Relaxed structures: CsRbSnI6

In CsRbSnI6, every I atom was replaced by Cl or Br. Each began in the structure of CsRbSnI6, and the atoms and the lattice relaxed within its symmetry.

CsRbSnI6 (F-43m), relaxed in PBE (Quantum ESPRESSO):
{"group": "F-43m", "cell": {"a": 11.955}, "sites": [["Cs", "4d", 0.25, 0.25, 0.75], ["I", "24f", 0, 0, 0.2433], ["Rb", "4c", 0.25, 0.25, 0.25], ["Sn", "4a", 0, 0, 0]]}

CsRbSnBr6 (F-43m), relaxed in PBE (Quantum ESPRESSO):
{"group": "F-43m", "cell": {"a": 11.124}, "sites": [["Br", "24f", 0, 0, 0.2388], ["Cs", "4d", 0.25, 0.25, 0.75], ["Rb", "4c", 0.25, 0.25, 0.25], ["Sn", "4a", 0, 0, 0]]}

CsRbSnBr6 (F-43m), held on the lattice of CsRbSnI6, relaxed in PBE (Quantum ESPRESSO):
{"group": "F-43m", "cell": {"a": 11.955}, "sites": [["Br", "24f", 0, 0, 0.2233], ["Cs", "4d", 0.25, 0.25, 0.75], ["Rb", "4c", 0.25, 0.25, 0.25], ["Sn", "4a", 0, 0, 0]]}
